Relaxed structures from a DFT study of interstitial W in Ga2O3 (R-3c)

They can include metastable forms and reference structures, such as a clean host or a free molecule. Learned potentials proposed many of the starting structures, and made any amorphous part.

A periodic cell (Ga32O48W, charge +2, net moment 2 μB), relaxed in HSE06:
81
Lattice="-4.9855 -8.6352 0 -9.971 0 0 -4.9855 -2.8784 -8.9624" pbc="T T T"
Ga -9.988 -8.652 -8.68
Ga -12.487 -4.306 -8.679
Ga -7.473 -4.315 -8.68
Ga -14.968 -8.633 -8.354
O -8.998 -10.083 -7.865
O -9.186 -7.075 -7.909
O -11.525 -5.788 -7.909
O -14.219 -4.445 -7.863
O -9.237 -4.402 -7.907
O -6.73 -2.741 -7.863
O -13.951 -10.068 -7.813
O -16.718 -8.798 -7.812
O -11.686 -8.733 -7.786
O -14.234 -7.036 -7.811
O -6.551 -5.746 -7.787
O -11.709 -2.79 -7.786
Ga -4.997 -2.879 -7.052
Ga -12.504 -7.178 -7.022
Ga -7.493 -7.233 -7.023
Ga -9.95 -2.86 -7.023
Ga -9.982 -5.754 -6.806
Ga -17.459 -10.114 -6.428
Ga -12.443 -10.055 -6.428
Ga -15.002 -5.741 -6.427
O -8.213 -8.53 -5.664
O -13.266 -5.909 -5.664
O -8.47 -2.839 -5.663
O -15.712 -10.212 -5.604
O -10.73 -10.225 -5.615
O -13.234 -8.498 -5.603
O -15.959 -7.205 -5.603
O -8.3 -5.832 -5.552
O -5.743 -4.175 -5.613
O -13.476 -2.879 -5.614
O -10.889 -7.182 -5.545
O -10.763 -4.267 -5.548
Ga -9.911 -8.736 -4.812
Ga -14.968 -8.637 -4.77
Ga -12.597 -4.333 -4.812
Ga -7.441 -4.207 -4.812
W -9.983 -5.758 -4.269
Ga -12.567 -7.282 -4.172
Ga -7.37 -7.235 -4.172
Ga -4.997 -2.879 -4.187
Ga -10.01 -2.757 -4.171
O -9.125 -7.48 -3.482
O -11.903 -5.636 -3.482
O -8.92 -4.156 -3.483
O -6.479 -8.679 -3.359
O -11.486 -8.628 -3.353
O -14.262 -7.33 -3.358
O -6.747 -5.624 -3.353
O -4.056 -4.305 -3.359
O -11.715 -3.018 -3.353
O -6.702 -2.979 -3.358
O -4.234 -1.351 -3.358
O -9.206 -1.261 -3.357
Ga -5.006 -5.76 -2.543
Ga -7.488 -1.433 -2.543
Ga -2.499 -1.447 -2.543
Ga -9.98 -8.666 -1.97
Ga -12.499 -4.31 -1.971
Ga -7.47 -4.304 -1.971
Ga -14.969 -8.637 -1.918
Ga -9.982 -5.762 -1.947
O -13.228 -8.771 -1.113
O -8.247 -8.751 -1.144
O -5.755 -7.066 -1.113
O -13.441 -5.767 -1.142
O -5.749 -4.466 -1.144
O -8.263 -2.763 -1.144
O -3.251 -2.741 -1.143
O -10.968 -1.443 -1.111
O -5.994 -1.44 -1.142
O -10.721 -7.178 -0.98
O -8.389 -5.689 -0.976
O -10.839 -4.416 -0.977
Ga -4.998 -2.883 -0.51
Ga -12.503 -7.209 -0.284
Ga -7.468 -7.217 -0.285
Ga -9.978 -2.852 -0.284

A periodic cell (Ga32O48W, charge +4, net moment 2 μB), relaxed in HSE06:
81
Lattice="-4.9855 -8.6352 0 -9.971 0 0 -4.9855 -2.8784 -8.9624" pbc="T T T"
Ga -14.967 -8.651 -8.585
Ga -9.954 -8.636 -8.585
Ga -12.474 -4.307 -8.583
O -13.939 -10.097 -7.777
O -8.968 -10.046 -7.788
O -16.683 -8.801 -7.794
O -11.711 -8.787 -7.792
O -14.219 -7.054 -7.795
O -9.211 -7.022 -7.755
O -11.465 -5.755 -7.797
O -6.65 -5.682 -7.768
O -14.241 -4.473 -7.763
O -9.076 -4.36 -7.774
O -6.712 -2.915 -7.773
O -11.748 -2.742 -7.791
Ga -7.473 -7.289 -7.007
Ga -12.465 -7.199 -6.953
Ga -10.048 -2.835 -7.015
Ga -4.911 -2.835 -7.018
Ga -7.482 -4.306 -6.676
Ga -17.457 -10.077 -6.379
Ga -12.46 -9.984 -6.351
Ga -10.054 -5.799 -6.352
Ga -14.886 -5.818 -6.347
O -10.726 -10.257 -5.577
O -15.698 -10.207 -5.573
O -13.231 -8.477 -5.555
O -8.243 -8.486 -5.56
O -15.972 -7.197 -5.59
O -10.971 -7.223 -5.55
O -13.19 -5.902 -5.552
O -10.712 -4.171 -5.597
O -13.473 -2.903 -5.569
O -8.25 -5.742 -5.51
O -5.874 -4.316 -5.513
O -8.349 -2.907 -5.544
Ga -14.942 -8.615 -4.742
Ga -9.996 -8.638 -4.741
Ga -12.46 -4.345 -4.746
W -7.511 -4.312 -4.197
Ga -10.076 -2.81 -4.16
Ga -7.482 -7.296 -4.127
Ga -12.462 -7.199 -4.106
Ga -4.906 -2.842 -4.142
O -6.455 -8.676 -3.364
O -11.767 -3.029 -3.371
O -4.236 -1.264 -3.363
O -11.476 -8.638 -3.31
O -14.196 -7.346 -3.309
O -9.218 -7.282 -3.339
O -11.716 -5.62 -3.31
O -4.045 -4.342 -3.347
O -9.183 -1.332 -3.345
O -6.7 -5.801 -3.197
O -9.148 -4.238 -3.237
O -6.612 -2.953 -3.17
Ga -2.502 -1.443 -2.698
Ga -10.028 -5.792 -2.432
Ga -4.931 -5.798 -2.449
Ga -7.489 -1.373 -2.435
Ga -14.948 -8.635 -1.916
Ga -9.987 -8.629 -1.916
Ga -12.469 -4.338 -1.919
Ga -7.454 -4.324 -1.467
O -8.204 -8.713 -1.185
O -3.32 -2.76 -1.183
O -10.914 -1.507 -1.183
O -13.231 -8.78 -1.057
O -10.719 -7.074 -1.061
O -13.448 -5.755 -1.064
O -5.736 -7.12 -1.01
O -8.493 -5.762 -1.03
O -5.701 -4.481 -1.012
O -10.767 -4.438 -1.021
O -8.226 -2.725 -1.026
O -5.937 -1.415 -1.015
Ga -12.465 -7.2 -0.27
Ga -7.482 -7.194 -0.256
Ga -9.964 -2.887 -0.251
Ga -4.988 -2.882 -0.248
Ga -2.49 -1.449 -0.114

A periodic cell (Ga32O48W, charge +3, net moment 3 μB), relaxed in HSE06:
81
Lattice="-4.9855 -8.6352 0 -9.971 0 0 -4.9855 -2.8784 -8.9624" pbc="T T T"
Ga -9.974 -8.661 -8.689
Ga -12.483 -4.303 -8.688
Ga -7.455 -4.309 -8.688
Ga -14.955 -8.634 -8.382
O -9.147 -7.077 -7.957
O -11.528 -5.811 -7.957
O -9.237 -4.379 -7.955
O -13.949 -10.076 -7.791
O -8.988 -10.069 -7.842
O -16.706 -8.786 -7.79
O -11.682 -8.753 -7.813
O -14.211 -7.042 -7.789
O -6.517 -5.742 -7.814
O -14.194 -4.451 -7.841
O -11.711 -2.773 -7.813
O -6.729 -2.749 -7.841
Ga -12.476 -7.207 -7.019
Ga -7.463 -7.203 -7.02
Ga -9.972 -2.861 -7.02
Ga -4.985 -2.879 -7.047
Ga -9.971 -5.755 -6.929
Ga -17.459 -10.071 -6.415
Ga -12.462 -10.088 -6.415
Ga -14.946 -5.751 -6.415
O -15.709 -10.216 -5.597
O -10.746 -10.248 -5.607
O -13.214 -8.503 -5.597
O -8.232 -8.478 -5.585
O -15.946 -7.195 -5.595
O -10.862 -7.213 -5.621
O -13.193 -5.908 -5.585
O -8.265 -5.807 -5.623
O -10.785 -4.262 -5.624
O -5.697 -4.189 -5.605
O -8.487 -2.893 -5.584
O -13.469 -2.842 -5.605
Ga -9.959 -8.751 -4.808
Ga -14.956 -8.637 -4.779
Ga -12.567 -4.274 -4.806
Ga -7.386 -4.252 -4.806
W -9.97 -5.758 -4.46
Ga -12.562 -7.263 -4.154
Ga -7.371 -7.25 -4.153
Ga -4.985 -2.88 -4.184
Ga -9.977 -2.76 -4.152
O -6.469 -8.681 -3.357
O -11.454 -8.619 -3.383
O -14.251 -7.326 -3.358
O -6.752 -5.611 -3.382
O -4 -4.321 -3.367
O -11.704 -3.04 -3.382
O -6.725 -3.009 -3.366
O -9.19 -1.263 -3.356
O -4.23 -1.305 -3.365
O -9.147 -7.282 -3.343
O -11.704 -5.704 -3.344
O -9.06 -4.283 -3.345
Ga -5 -5.763 -2.548
Ga -2.481 -1.451 -2.547
Ga -7.474 -1.426 -2.547
Ga -9.971 -5.761 -2.016
Ga -9.964 -8.659 -1.943
Ga -14.956 -8.637 -1.914
Ga -12.484 -4.316 -1.943
Ga -7.464 -4.303 -1.944
O -5.731 -4.473 -1.174
O -3.236 -2.732 -1.173
O -5.99 -1.44 -1.172
O -13.211 -8.766 -1.121
O -8.228 -8.746 -1.146
O -5.748 -7.065 -1.122
O -13.427 -5.775 -1.145
O -8.258 -2.76 -1.146
O -10.953 -1.449 -1.121
O -10.705 -7.141 -1.007
O -8.409 -5.704 -1.006
O -10.798 -4.437 -1.005
Ga -4.986 -2.882 -0.568
Ga -12.487 -7.208 -0.273
Ga -7.457 -7.214 -0.274
Ga -9.967 -2.854 -0.273

A periodic cell (Ga32O48W, charge +6), relaxed in DD-RSH-CAM:
81
Lattice="-4.9855 -8.6352 0 -9.971 0 0 -4.9855 -2.8784 -8.9624" pbc="T T T"
Ga -14.958 -8.702 -8.605
Ga -9.936 -8.616 -8.606
Ga -12.521 -4.311 -8.605
O -11.749 -8.681 -7.894
O -14.115 -7.095 -7.889
O -11.553 -5.845 -7.891
O -13.924 -10.144 -7.764
O -8.97 -10.036 -7.832
O -16.669 -8.827 -7.832
O -9.205 -7 -7.762
O -6.642 -5.694 -7.792
O -14.286 -4.484 -7.762
O -9.086 -4.38 -7.792
O -6.729 -2.915 -7.791
O -11.775 -2.763 -7.832
Ga -7.452 -7.314 -7.08
Ga -10.086 -2.87 -7.08
Ga -4.92 -2.81 -7.081
Ga -12.472 -7.211 -6.768
Ga -7.485 -4.332 -6.7
Ga -17.457 -10.088 -6.421
Ga -12.48 -10.032 -6.38
Ga -14.909 -5.794 -6.38
Ga -10.025 -5.808 -6.379
O -15.681 -10.225 -5.622
O -10.729 -10.241 -5.648
O -8.257 -8.484 -5.622
O -15.967 -7.204 -5.647
O -10.72 -4.188 -5.648
O -13.476 -2.923 -5.622
O -13.215 -8.525 -5.539
O -10.965 -7.198 -5.536
O -13.235 -5.913 -5.537
O -8.24 -5.657 -5.483
O -5.962 -4.322 -5.486
O -8.258 -3.018 -5.485
Ga -14.944 -8.62 -4.762
Ga -10.014 -8.647 -4.762
Ga -12.456 -4.363 -4.763
Ga -7.513 -7.359 -4.225
Ga -10.096 -2.793 -4.223
Ga -4.85 -2.839 -4.225
W -7.487 -4.331 -4.082
Ga -12.471 -7.209 -4.021
O -6.466 -8.676 -3.415
O -9.206 -7.288 -3.367
O -4.062 -4.342 -3.369
O -11.759 -3.04 -3.414
O -9.189 -1.358 -3.367
O -4.233 -1.274 -3.414
O -11.485 -8.667 -3.313
O -14.226 -7.335 -3.312
O -6.726 -5.755 -3.322
O -11.703 -5.624 -3.313
O -9.098 -4.274 -3.319
O -6.633 -2.96 -3.324
Ga -2.501 -1.452 -2.73
Ga -10.012 -5.826 -2.413
Ga -4.929 -5.772 -2.414
Ga -7.518 -1.397 -2.413
Ga -10.003 -8.662 -1.949
Ga -14.964 -8.623 -1.949
Ga -12.45 -4.346 -1.949
O -8.228 -8.745 -1.215
O -3.298 -2.77 -1.214
O -10.937 -1.485 -1.213
O -13.255 -8.788 -1.078
O -10.718 -7.102 -1.079
O -5.76 -7.099 -1.067
O -13.445 -5.745 -1.079
O -10.744 -4.447 -1.068
O -5.955 -1.453 -1.067
O -8.489 -5.79 -1.026
O -5.723 -4.472 -1.029
O -8.247 -2.738 -1.027
Ga -7.486 -4.333 -0.492
Ga -12.472 -7.211 -0.306
Ga -7.495 -7.248 -0.31
Ga -10.006 -2.868 -0.309
Ga -4.96 -2.883 -0.31
Ga -2.503 -1.455 -0.14

A periodic cell (Ga32O48W, charge +5, net moment 1 μB), relaxed in DD-RSH-CAM:
81
Lattice="-4.9855 -8.6352 0 -9.971 0 0 -4.9855 -2.8784 -8.9624" pbc="T T T"
Ga -14.969 -8.694 -8.612
Ga -9.937 -8.627 -8.614
Ga -12.513 -4.304 -8.614
O -11.752 -8.683 -7.901
O -14.122 -7.09 -7.901
O -11.549 -5.839 -7.896
O -13.934 -10.128 -7.779
O -8.972 -10.048 -7.831
O -16.683 -8.815 -7.833
O -9.211 -7.013 -7.772
O -6.646 -5.685 -7.78
O -14.277 -4.478 -7.766
O -9.086 -4.381 -7.782
O -6.737 -2.921 -7.779
O -11.766 -2.757 -7.826
Ga -10.071 -2.862 -7.06
Ga -4.932 -2.817 -7.056
Ga -7.463 -7.3 -7.05
Ga -12.476 -7.204 -6.79
Ga -7.507 -4.327 -6.656
Ga -17.464 -10.088 -6.418
Ga -12.486 -10.024 -6.373
Ga -14.918 -5.781 -6.373
Ga -10.022 -5.816 -6.375
O -10.727 -10.216 -5.661
O -15.942 -7.216 -5.663
O -10.734 -4.196 -5.659
O -15.692 -10.219 -5.618
O -8.247 -8.492 -5.606
O -13.488 -2.917 -5.605
O -13.219 -8.51 -5.546
O -10.969 -7.204 -5.543
O -13.235 -5.906 -5.546
O -8.244 -5.749 -5.511
O -5.949 -4.309 -5.493
O -8.307 -2.945 -5.513
Ga -14.944 -8.618 -4.76
Ga -10.004 -8.646 -4.76
Ga -12.462 -4.356 -4.761
Ga -7.493 -7.332 -4.204
Ga -10.085 -2.791 -4.225
Ga -4.881 -2.841 -4.191
W -7.515 -4.342 -4.078
Ga -12.47 -7.211 -4.032
O -6.461 -8.681 -3.408
O -9.21 -7.295 -3.357
O -9.154 -4.285 -3.357
O -4.044 -4.346 -3.362
O -11.754 -3.035 -3.413
O -9.186 -1.352 -3.36
O -4.224 -1.27 -3.406
O -11.478 -8.659 -3.316
O -14.216 -7.343 -3.313
O -6.678 -5.81 -3.32
O -11.708 -5.628 -3.319
O -6.576 -2.922 -3.3
Ga -2.496 -1.451 -2.723
Ga -10.014 -5.815 -2.43
Ga -4.96 -5.779 -2.438
Ga -7.483 -1.43 -2.445
Ga -12.464 -4.352 -1.954
Ga -9.997 -8.653 -1.95
Ga -14.947 -8.634 -1.949
O -8.225 -8.747 -1.203
O -3.294 -2.772 -1.203
O -10.932 -1.487 -1.203
O -13.233 -8.797 -1.089
O -10.723 -7.093 -1.084
O -13.454 -5.758 -1.089
O -10.753 -4.442 -1.069
O -5.753 -7.122 -1.047
O -8.493 -5.794 -1.038
O -5.713 -4.476 -1.028
O -8.249 -2.736 -1.033
O -5.94 -1.441 -1.049
Ga -7.482 -4.336 -0.555
Ga -12.474 -7.213 -0.305
Ga -7.495 -7.247 -0.302
Ga -10.003 -2.87 -0.299
Ga -4.96 -2.885 -0.304
Ga -2.497 -1.457 -0.116

A periodic cell (Ga32O48W, charge +4), relaxed in DD-RSH-CAM:
81
Lattice="-4.9855 -8.6352 0 -9.971 0 0 -4.9855 -2.8784 -8.9624" pbc="T T T"
Ga -14.956 -8.653 -8.595
Ga -9.96 -8.633 -8.593
Ga -12.475 -4.316 -8.595
O -13.941 -10.108 -7.769
O -8.965 -10.051 -7.828
O -16.68 -8.803 -7.829
O -11.72 -8.787 -7.812
O -14.213 -7.048 -7.814
O -9.207 -7.024 -7.766
O -11.459 -5.762 -7.814
O -14.242 -4.467 -7.768
O -11.745 -2.744 -7.828
O -6.647 -5.664 -7.735
O -9.056 -4.371 -7.733
O -6.734 -2.927 -7.735
Ga -7.463 -7.289 -7.048
Ga -12.464 -7.2 -6.955
Ga -10.054 -2.851 -7.045
Ga -4.918 -2.828 -7.046
Ga -7.48 -4.322 -6.551
Ga -17.45 -10.079 -6.42
Ga -12.458 -10.01 -6.348
Ga -14.9 -5.801 -6.349
Ga -10.035 -5.791 -6.347
O -15.693 -10.205 -5.609
O -10.691 -10.216 -5.642
O -13.222 -8.489 -5.563
O -8.249 -8.494 -5.609
O -15.962 -7.227 -5.643
O -10.972 -7.212 -5.562
O -13.2 -5.905 -5.562
O -10.742 -4.159 -5.643
O -13.451 -2.902 -5.607
O -8.26 -5.738 -5.46
O -5.862 -4.289 -5.476
O -8.319 -2.935 -5.469
Ga -14.938 -8.618 -4.755
Ga -9.999 -8.632 -4.755
Ga -12.457 -4.349 -4.755
Ga -7.493 -7.337 -4.225
Ga -10.087 -2.798 -4.224
Ga -4.856 -2.823 -4.223
Ga -12.464 -7.199 -4.128
W -7.48 -4.32 -3.943
O -6.464 -8.676 -3.386
O -6.6 -5.847 -3.386
O -9.242 -4.311 -3.385
O -4.037 -4.321 -3.35
O -11.76 -3.019 -3.385
O -6.593 -2.798 -3.388
O -4.213 -1.261 -3.385
O -11.468 -8.623 -3.322
O -14.193 -7.35 -3.321
O -9.199 -7.299 -3.349
O -11.731 -5.623 -3.322
O -9.201 -1.337 -3.349
Ga -2.493 -1.441 -2.665
Ga -10.051 -5.826 -2.439
Ga -4.889 -5.797 -2.439
Ga -7.497 -1.342 -2.439
Ga -14.963 -8.636 -1.936
Ga -9.973 -8.646 -1.936
Ga -12.458 -4.318 -1.936
Ga -7.479 -4.324 -1.427
O -8.208 -8.735 -1.162
O -3.298 -2.751 -1.161
O -10.933 -1.487 -1.161
O -13.238 -8.771 -1.079
O -10.72 -7.088 -1.08
O -13.436 -5.745 -1.078
O -5.752 -7.107 -1.046
O -8.511 -5.787 -1.023
O -5.694 -4.489 -1.023
O -10.751 -4.43 -1.047
O -8.229 -2.698 -1.024
O -5.934 -1.435 -1.047
Ga -12.465 -7.201 -0.296
Ga -9.969 -2.873 -0.251
Ga -4.979 -2.892 -0.251
Ga -7.489 -7.207 -0.249
Ga -2.494 -1.445 -0.047

A periodic cell (Ga32O48W, charge +3, net moment 1 μB), relaxed in DD-RSH-CAM:
81
Lattice="-4.9855 -8.6352 0 -9.971 0 0 -4.9855 -2.8784 -8.9624" pbc="T T T"
Ga -9.971 -8.656 -8.688
Ga -12.476 -4.305 -8.686
Ga -7.462 -4.31 -8.687
Ga -14.953 -8.633 -8.335
O -8.978 -10.081 -7.861
O -9.169 -7.072 -7.913
O -11.511 -5.791 -7.912
O -14.209 -4.449 -7.862
O -9.23 -4.403 -7.915
O -6.719 -2.737 -7.867
O -13.932 -10.062 -7.818
O -16.7 -8.806 -7.812
O -11.671 -8.727 -7.789
O -14.229 -7.034 -7.808
O -6.547 -5.745 -7.786
O -11.688 -2.794 -7.789
Ga -4.985 -2.878 -7.051
Ga -12.5 -7.176 -7.037
Ga -7.472 -7.245 -7.047
Ga -9.925 -2.85 -7.04
Ga -9.971 -5.756 -6.822
Ga -17.45 -10.11 -6.437
Ga -12.428 -10.056 -6.44
Ga -14.985 -5.735 -6.432
O -8.198 -8.506 -5.653
O -13.239 -5.909 -5.65
O -8.464 -2.835 -5.657
O -15.702 -10.221 -5.609
O -10.718 -10.232 -5.62
O -13.226 -8.494 -5.615
O -15.963 -7.195 -5.61
O -5.727 -4.175 -5.61
O -13.459 -2.877 -5.614
O -10.842 -7.167 -5.533
O -8.367 -5.774 -5.524
O -10.722 -4.323 -5.522
Ga -9.904 -8.754 -4.812
Ga -14.965 -8.638 -4.77
Ga -12.585 -4.324 -4.803
Ga -7.42 -4.192 -4.801
W -9.982 -5.779 -4.261
Ga -12.581 -7.305 -4.194
Ga -7.346 -7.248 -4.183
Ga -4.98 -2.885 -4.193
Ga -9.993 -2.738 -4.181
O -9.147 -7.424 -3.495
O -11.815 -5.698 -3.474
O -8.957 -4.183 -3.494
O -6.475 -8.684 -3.365
O -11.474 -8.636 -3.367
O -14.258 -7.332 -3.367
O -6.744 -5.625 -3.368
O -4.014 -4.322 -3.367
O -11.707 -3.042 -3.37
O -6.7 -2.993 -3.362
O -9.196 -1.257 -3.36
O -4.226 -1.334 -3.365
Ga -4.997 -5.765 -2.541
Ga -2.488 -1.454 -2.54
Ga -7.478 -1.431 -2.538
Ga -9.981 -8.684 -1.953
Ga -12.501 -4.298 -1.952
Ga -7.432 -4.295 -1.963
Ga -14.956 -8.638 -1.923
Ga -9.954 -5.736 -1.918
O -8.24 -8.744 -1.153
O -5.717 -4.465 -1.156
O -8.253 -2.767 -1.151
O -3.246 -2.729 -1.153
O -13.214 -8.773 -1.115
O -5.738 -7.063 -1.118
O -13.421 -5.77 -1.147
O -5.99 -1.451 -1.148
O -10.961 -1.443 -1.119
O -10.707 -7.164 -1.006
O -8.363 -5.685 -0.996
O -10.826 -4.405 -0.992
Ga -4.985 -2.881 -0.497
Ga -12.488 -7.212 -0.287
Ga -7.45 -7.218 -0.287
Ga -9.966 -2.842 -0.281

A periodic cell (Ga32O48W, charge +2, net moment 2 μB), relaxed in DD-RSH-CAM:
81
Lattice="-4.9855 -8.6352 0 -9.971 0 0 -4.9855 -2.8784 -8.9624" pbc="T T T"
Ga -9.987 -8.652 -8.685
Ga -12.487 -4.306 -8.684
Ga -7.473 -4.315 -8.684
Ga -14.968 -8.633 -8.352
O -8.996 -10.085 -7.867
O -9.19 -7.076 -7.901
O -11.524 -5.785 -7.9
O -14.221 -4.447 -7.866
O -9.234 -4.404 -7.899
O -6.729 -2.738 -7.866
O -13.954 -10.065 -7.812
O -16.714 -8.798 -7.811
O -11.689 -8.732 -7.788
O -14.235 -7.039 -7.809
O -6.55 -5.749 -7.789
O -11.706 -2.788 -7.788
Ga -12.508 -7.175 -7.015
Ga -7.493 -7.237 -7.016
Ga -9.946 -2.858 -7.017
Ga -4.997 -2.88 -7.046
Ga -9.982 -5.753 -6.808
Ga -17.458 -10.116 -6.435
Ga -12.442 -10.052 -6.435
Ga -15.005 -5.741 -6.434
O -8.211 -8.535 -5.669
O -13.272 -5.908 -5.668
O -8.466 -2.835 -5.668
O -15.711 -10.213 -5.602
O -10.727 -10.223 -5.617
O -13.234 -8.496 -5.6
O -15.961 -7.206 -5.6
O -5.746 -4.174 -5.616
O -13.475 -2.882 -5.617
O -10.892 -7.18 -5.537
O -8.3 -5.835 -5.544
O -10.76 -4.265 -5.54
Ga -9.906 -8.737 -4.807
Ga -14.968 -8.637 -4.759
Ga -12.6 -4.336 -4.807
Ga -7.443 -4.203 -4.807
W -9.983 -5.758 -4.266
Ga -12.566 -7.284 -4.178
Ga -7.368 -7.234 -4.177
Ga -4.997 -2.879 -4.195
Ga -10.012 -2.756 -4.177
O -9.124 -7.485 -3.494
O -11.908 -5.634 -3.494
O -8.915 -4.152 -3.494
O -6.479 -8.676 -3.356
O -14.259 -7.332 -3.356
O -4.056 -4.305 -3.361
O -6.702 -2.98 -3.361
O -4.234 -1.351 -3.36
O -9.209 -1.263 -3.355
O -11.488 -8.632 -3.349
O -6.743 -5.624 -3.349
O -11.717 -3.015 -3.349
Ga -5.004 -5.76 -2.537
Ga -7.488 -1.434 -2.537
Ga -2.499 -1.446 -2.537
Ga -9.983 -8.671 -1.977
Ga -12.502 -4.305 -1.978
Ga -7.465 -4.304 -1.978
Ga -14.969 -8.637 -1.923
Ga -9.983 -5.762 -1.943
O -13.228 -8.773 -1.11
O -8.249 -8.752 -1.143
O -5.753 -7.065 -1.11
O -13.441 -5.765 -1.142
O -5.746 -4.463 -1.145
O -8.261 -2.764 -1.143
O -3.255 -2.74 -1.143
O -10.969 -1.442 -1.109
O -5.992 -1.444 -1.142
O -10.725 -7.175 -0.99
O -8.39 -5.694 -0.987
O -10.835 -4.415 -0.987
Ga -4.998 -2.883 -0.504
Ga -12.503 -7.21 -0.279
Ga -7.467 -7.216 -0.279
Ga -9.98 -2.851 -0.278

A periodic cell (Ga32O48W, charge +4, net moment 2 μB), relaxed in DD-RSH-CAM:
81
Lattice="-4.9855 -8.6352 0 -9.971 0 0 -4.9855 -2.8784 -8.9624" pbc="T T T"
Ga -14.969 -8.648 -8.589
Ga -9.955 -8.64 -8.589
Ga -12.47 -4.307 -8.586
O -13.944 -10.093 -7.779
O -8.968 -10.05 -7.789
O -16.685 -8.797 -7.795
O -11.714 -8.787 -7.789
O -14.219 -7.052 -7.793
O -9.213 -7.027 -7.754
O -11.463 -5.757 -7.794
O -6.654 -5.679 -7.769
O -14.236 -4.471 -7.763
O -9.071 -4.358 -7.775
O -6.713 -2.921 -7.774
O -11.743 -2.741 -7.793
Ga -7.473 -7.287 -7.003
Ga -10.044 -2.835 -7.011
Ga -4.912 -2.837 -7.015
Ga -12.466 -7.199 -6.942
Ga -7.482 -4.306 -6.688
Ga -17.456 -10.076 -6.385
Ga -12.459 -9.986 -6.356
Ga -14.888 -5.818 -6.351
Ga -10.055 -5.797 -6.356
O -10.725 -10.251 -5.577
O -15.699 -10.213 -5.571
O -13.229 -8.481 -5.553
O -8.238 -8.484 -5.559
O -15.968 -7.2 -5.589
O -10.717 -4.173 -5.596
O -13.476 -2.901 -5.569
O -8.347 -2.911 -5.564
O -10.971 -7.219 -5.547
O -13.195 -5.903 -5.55
O -8.246 -5.733 -5.528
O -5.882 -4.318 -5.531
Ga -14.941 -8.62 -4.737
Ga -9.992 -8.634 -4.737
Ga -12.465 -4.344 -4.741
W -7.508 -4.311 -4.212
Ga -10.078 -2.815 -4.162
Ga -7.476 -7.292 -4.127
Ga -12.463 -7.2 -4.108
Ga -4.907 -2.838 -4.145
O -6.456 -8.676 -3.364
O -11.768 -3.028 -3.372
O -4.234 -1.264 -3.365
O -11.473 -8.636 -3.308
O -14.197 -7.349 -3.306
O -9.214 -7.284 -3.337
O -11.72 -5.619 -3.308
O -4.046 -4.337 -3.345
O -9.187 -1.335 -3.343
O -6.701 -5.797 -3.188
O -9.148 -4.244 -3.238
O -6.614 -2.955 -3.169
Ga -2.502 -1.442 -2.7
Ga -10.029 -5.794 -2.431
Ga -4.933 -5.797 -2.449
Ga -7.489 -1.373 -2.435
Ga -14.948 -8.636 -1.917
Ga -9.987 -8.63 -1.917
Ga -12.47 -4.339 -1.92
Ga -7.454 -4.324 -1.452
O -8.207 -8.719 -1.179
O -3.314 -2.76 -1.178
O -10.916 -1.502 -1.177
O -13.227 -8.781 -1.06
O -10.72 -7.072 -1.063
O -13.451 -5.757 -1.066
O -5.74 -7.119 -1.012
O -8.492 -5.76 -1.022
O -5.703 -4.48 -1.002
O -10.763 -4.436 -1.025
O -8.224 -2.728 -1.018
O -5.936 -1.421 -1.019
Ga -12.465 -7.2 -0.268
Ga -7.486 -7.197 -0.252
Ga -9.964 -2.883 -0.247
Ga -4.983 -2.884 -0.242
Ga -2.49 -1.449 -0.117

A periodic cell (Ga32O48W, charge +3, net moment 3 μB), relaxed in DD-RSH-CAM:
81
Lattice="-4.9855 -8.6352 0 -9.971 0 0 -4.9855 -2.8784 -8.9624" pbc="T T T"
Ga -9.973 -8.661 -8.692
Ga -12.483 -4.304 -8.691
Ga -7.455 -4.309 -8.692
Ga -14.955 -8.634 -8.385
O -9.152 -7.076 -7.952
O -11.524 -5.807 -7.952
O -9.235 -4.384 -7.949
O -13.95 -10.073 -7.788
O -8.986 -10.07 -7.843
O -16.704 -8.786 -7.787
O -11.685 -8.752 -7.816
O -14.213 -7.043 -7.786
O -6.516 -5.746 -7.816
O -14.196 -4.452 -7.842
O -11.708 -2.771 -7.816
O -6.729 -2.747 -7.842
Ga -12.478 -7.205 -7.016
Ga -7.464 -7.205 -7.016
Ga -9.97 -2.86 -7.016
Ga -4.985 -2.879 -7.043
Ga -9.971 -5.755 -6.929
Ga -17.458 -10.073 -6.42
Ga -12.461 -10.086 -6.42
Ga -14.949 -5.751 -6.419
O -15.707 -10.217 -5.595
O -10.745 -10.247 -5.607
O -13.214 -8.502 -5.595
O -8.232 -8.482 -5.584
O -15.948 -7.196 -5.594
O -10.862 -7.211 -5.62
O -13.196 -5.907 -5.584
O -8.267 -5.807 -5.622
O -10.783 -4.263 -5.623
O -5.699 -4.188 -5.606
O -8.484 -2.891 -5.583
O -13.469 -2.845 -5.606
Ga -9.959 -8.751 -4.804
Ga -14.956 -8.637 -4.771
Ga -12.567 -4.274 -4.802
Ga -7.386 -4.252 -4.802
W -9.97 -5.758 -4.462
Ga -12.562 -7.263 -4.158
Ga -7.372 -7.251 -4.157
Ga -4.985 -2.88 -4.191
Ga -9.976 -2.76 -4.156
O -6.47 -8.678 -3.356
O -11.457 -8.621 -3.384
O -14.249 -7.327 -3.356
O -6.749 -5.612 -3.383
O -3.998 -4.32 -3.368
O -11.705 -3.037 -3.382
O -6.725 -3.011 -3.367
O -9.192 -1.265 -3.355
O -4.231 -1.303 -3.367
O -9.15 -7.279 -3.344
O -11.7 -5.703 -3.345
O -9.061 -4.286 -3.346
Ga -4.997 -5.763 -2.543
Ga -7.476 -1.427 -2.542
Ga -2.482 -1.449 -2.542
Ga -9.971 -5.761 -2.017
Ga -9.966 -8.66 -1.948
Ga -14.956 -8.637 -1.918
Ga -12.483 -4.313 -1.947
Ga -7.463 -4.305 -1.948
O -5.729 -4.472 -1.176
O -3.238 -2.732 -1.176
O -5.99 -1.443 -1.175
O -13.211 -8.768 -1.12
O -8.231 -8.747 -1.144
O -5.746 -7.064 -1.12
O -13.427 -5.772 -1.143
O -8.255 -2.762 -1.144
O -10.955 -1.448 -1.119
O -10.706 -7.136 -1.014
O -8.414 -5.708 -1.012
O -10.792 -4.439 -1.011
Ga -4.986 -2.882 -0.565
Ga -12.487 -7.208 -0.27
Ga -7.457 -7.214 -0.27
Ga -9.967 -2.855 -0.269
